Relaxed structures: TaNbCo6

One point defect at a time was put into TaNbCo6: Co vacancy (site 2 of 2); H interstitial; O interstitial. The perfect cell has 24 atoms. Its lattice was held, and the atoms relaxed.

TaNbCo6 (P-6m2), relaxed in r2SCAN:
{"group": "P-6m2", "cell": {"a": 5.118, "c": 4.114}, "sites": [["Co", "3j", 0.1578, 0.3156, 0], ["Co", "3k", 0.3152, 0.1576, 0.5], ["Nb", "1d", "1/3", "2/3", 0.5], ["Ta", "1e", "2/3", "1/3", 0]]}

TaNbCo6 (P-6m2), relaxed in r2SCAN+rVV10:
{"group": "P-6m2", "cell": {"a": 5.103, "c": 4.104}, "sites": [["Co", "3j", 0.1578, 0.3157, 0], ["Co", "3k", 0.3153, 0.1577, 0.5], ["Nb", "1d", "1/3", "2/3", 0.5], ["Ta", "1e", "2/3", "1/3", 0]]}

A neutral Co vacancy (site 2 of 2) in TaNbCo6 (P-6m2), 24-atom cell, relaxed in r2SCAN:
23
Lattice="5.1176 0 4.1142 -2.5588 4.432 4.1142 -2.5588 -4.432 4.1142" pbc="T T T"
Co 0.004 -1.41 2.055
Co -1.22 0.704 2.057
Co 1.223 0.701 2.06
Co -2.541 -3.096 4.136
Ta -0.006 -2.951 4.114
Co -1.148 -0.683 4.092
Co 1.259 -0.686 4.111
Co -0.001 1.422 4.074
Co -1.335 3.684 4.118
Co 3.886 -0.71 4.155
Nb -2.593 -1.455 6.094
Nb 2.523 -1.459 6.248
Co -0.01 -1.385 6.155
Co -1.216 0.69 6.163
Co 1.203 0.703 6.151
Nb 0.013 2.947 6.171
Ta 0.021 -2.879 8.233
Co -1.205 -0.697 8.214
Co 0.001 1.392 8.243
Ta 2.504 1.421 8.224
Co -0.007 -1.393 10.306
Co -1.206 0.708 10.293
Co 1.194 0.701 10.302

A neutral Co vacancy (site 2 of 2) in TaNbCo6 (P-6m2), 24-atom cell, relaxed in r2SCAN+rVV10:
23
Lattice="5.1027 0 4.1035 -2.5514 4.4191 4.1035 -2.5514 -4.4191 4.1035" pbc="T T T"
Co 0.004 -1.406 2.049
Co -1.216 0.702 2.052
Co 1.22 0.7 2.055
Co -2.533 -3.087 4.125
Ta -0.005 -2.943 4.104
Co -1.144 -0.682 4.082
Co 1.256 -0.684 4.1
Co 3.874 -0.709 4.144
Co 0 1.419 4.063
Co -1.331 3.673 4.107
Nb -2.587 -1.45 6.076
Co -0.01 -1.381 6.14
Co -1.213 0.689 6.147
Co 1.199 0.701 6.136
Nb 2.513 -1.454 6.235
Nb 0.013 2.938 6.155
Ta 0.023 -2.87 8.212
Co -1.201 -0.695 8.192
Co 0.001 1.388 8.222
Ta 2.497 1.415 8.202
Co -0.007 -1.389 10.279
Co -1.203 0.706 10.267
Co 1.191 0.699 10.274

A neutral H interstitial in TaNbCo6 (P-6m2), 24-atom cell, relaxed in r2SCAN:
{"group": "R3", "cell": {"a": 8.864, "c": 12.343}, "sites": [["Co", "9b", 0.0001, 0.1613, 0.3313], ["Co", "9b", 0.0003, 0.1583, 0.997], ["Co", "9b", 0.0004, 0.8426, 0.8305], ["Co", "9b", 0.158, 0.0004, 0.6635], ["Co", "9b", 0.1581, 0.1578, 0.497], ["Co", "9b", 0.1611, 0.161, 0.1628], ["H", "3a", 0, 0, 0.247], ["Nb", "9b", 0.0022, 0.3337, 0.4968], ["Ta", "9b", 0.0003, 0.6651, 0.3305]]}

A neutral H interstitial in TaNbCo6 (P-6m2), 24-atom cell, relaxed in PBEsol:
{"group": "R3", "cell": {"a": 8.836, "c": 12.292}, "sites": [["Co", "9b", 0.0001, 0.1616, 0.3378], ["Co", "9b", 0.0003, 0.1585, 0.0033], ["Co", "9b", 0.0004, 0.8424, 0.8368], ["Co", "9b", 0.1582, 0.1579, 0.5034], ["Co", "9b", 0.1582, 0.0003, 0.6699], ["Co", "9b", 0.1613, 0.1612, 0.1689], ["H", "3a", 0, 0, 0.2535], ["Nb", "9b", 0.0019, 0.3337, 0.5033], ["Ta", "9b", 0.0004, 0.6653, 0.3366]]}

A neutral H interstitial in TaNbCo6 (P-6m2), 24-atom cell, relaxed in r2SCAN+rVV10:
{"group": "R3", "cell": {"a": 8.838, "c": 12.311}, "sites": [["Co", "9b", 0.0001, 0.1614, 0.3313], ["Co", "9b", 0.0003, 0.1583, 0.997], ["Co", "9b", 0.0004, 0.8426, 0.8305], ["Co", "9b", 0.158, 0.0004, 0.6635], ["Co", "9b", 0.1581, 0.1578, 0.497], ["Co", "9b", 0.1612, 0.1611, 0.1627], ["H", "3a", 0, 0, 0.247], ["Nb", "9b", 0.0021, 0.3337, 0.4968], ["Ta", "9b", 0.0003, 0.6651, 0.3305]]}

A neutral O interstitial in TaNbCo6 (P-6m2), 24-atom cell, relaxed in r2SCAN:
{"group": "R32", "cell": {"a": 8.864, "c": 12.343}, "sites": [["Co", "9d", 0, 0.2073, 0], ["Co", "9e", 0, 0.4931, 0.5], ["Co", "18f", 0.0019, 0.4936, 0.1671], ["Co", "18f", 0.0068, 0.173, 0.3324], ["Nb", "9d", 0, 0.6662, 0], ["O", "3a", 0, 0, 0], ["Ta", "3b", 0, 0, 0.5], ["Ta", "6c", 0, 0, 0.1672]]}

A neutral O interstitial in TaNbCo6 (P-6m2), 24-atom cell, relaxed in PBEsol:
{"group": "R32", "cell": {"a": 8.836, "c": 12.292}, "sites": [["Co", "9d", 0, 0.4934, 0], ["Co", "9e", 0, 0.2061, 0.5], ["Co", "18f", 0.002, 0.4938, 0.6673], ["Co", "18f", 0.0063, 0.1728, 0.8325], ["Nb", "9e", 0, 0.6661, 0.5], ["O", "3b", 0, 0, 0.5], ["Ta", "3a", 0, 0, 0], ["Ta", "6c", 0, 0, 0.332]]}

A neutral O interstitial in TaNbCo6 (P-6m2), 24-atom cell, relaxed in r2SCAN+rVV10:
{"group": "R32", "cell": {"a": 8.838, "c": 12.311}, "sites": [["Co", "9d", 0, 0.2073, 0], ["Co", "9e", 0, 0.4931, 0.5], ["Co", "18f", 0.0019, 0.4936, 0.1671], ["Co", "18f", 0.0068, 0.173, 0.3325], ["Nb", "9d", 0, 0.6663, 0], ["O", "3a", 0, 0, 0], ["Ta", "3b", 0, 0, 0.5], ["Ta", "6c", 0, 0, 0.1673]]}
